Relaxed structures: MnFeSi2

Films of MnFeSi2 with (100) faces were cut to different thicknesses. Each has the bulk's composition, and bare surfaces. The in-plane lattice was held at the bulk's, and all atoms relaxed.

MnFeSi2 (P21), spin-polarized, relaxed in PBEsol:
{"group": "P2_1", "cell": {"a": 4.433, "b": 4.433, "c": 4.436, "beta": 90.23}, "sites": [["Fe", "2a", 0.3607, 0.2253, 0.6136], ["Mn", "2a", 0.1349, 0.4997, 0.111], ["Si", "2a", 0.1605, 0.7064, 0.593], ["Si", "2a", 0.3475, 0.0191, 0.0944]]}

The (100) surface of MnFeSi2 (P21), 4.4 Å film, spin-polarized, relaxed in PBEsol:
8
Lattice="4.4329 0 0 0 4.436 0 0 0 16.2373" pbc="T T F"
Mn 2.207 3.838 6.631
Si 1.241 1.626 6.693
Si 4.401 3.966 7.247
Fe 3.452 1.712 7.478
Fe 1.236 2.741 8.76
Si 2.185 0.487 8.99
Si 3.458 2.827 9.545
Mn 4.423 0.616 9.606

The (100) surface of MnFeSi2 (P21), 8.9 Å film, spin-polarized, relaxed in PBEsol:
16
Lattice="4.4329 0 0 0 4.436 0 0 0 20.6701" pbc="T T F"
Mn 2.209 3.852 6.575
Si 1.245 1.656 6.671
Si 4.386 4.014 7.33
Fe 3.463 1.727 7.495
Si 2.155 0.461 8.838
Fe 1.205 2.741 8.751
Si 3.505 2.654 9.611
Mn 0.003 0.507 9.724
Mn 2.22 3.964 10.946
Si 1.288 1.817 11.06
Si 4.371 4.01 11.832
Fe 3.421 1.73 11.919
Fe 1.246 2.744 13.175
Si 2.169 0.457 13.34
Si 3.462 2.815 13.999
Mn 4.426 0.619 14.095

The (100) surface of MnFeSi2 (P21), 13.3 Å film, spin-polarized, relaxed in PBEsol:
24
Lattice="4.4329 0 0 0 4.436 0 0 0 25.1029" pbc="T T F"
Mn 2.21 3.847 6.575
Si 1.249 1.651 6.667
Si 4.386 4.012 7.33
Fe 3.466 1.725 7.504
Fe 1.207 2.74 8.746
Si 2.152 0.459 8.836
Si 3.513 2.657 9.616
Mn 0.004 0.504 9.729
Mn 2.216 3.961 10.941
Si 1.29 1.827 11.052
Fe 3.428 1.74 11.926
Si 4.352 4.042 11.872
Si 2.135 0.447 13.231
Fe 1.212 2.749 13.177
Si 3.506 2.662 14.05
Mn 0 0.527 14.161
Mn 2.22 3.985 15.374
Si 1.296 1.832 15.487
Si 4.368 4.03 16.266
Fe 3.423 1.748 16.357
Fe 1.249 2.763 17.599
Si 2.169 0.476 17.773
Si 3.466 2.838 18.436
Mn 4.427 0.641 18.528
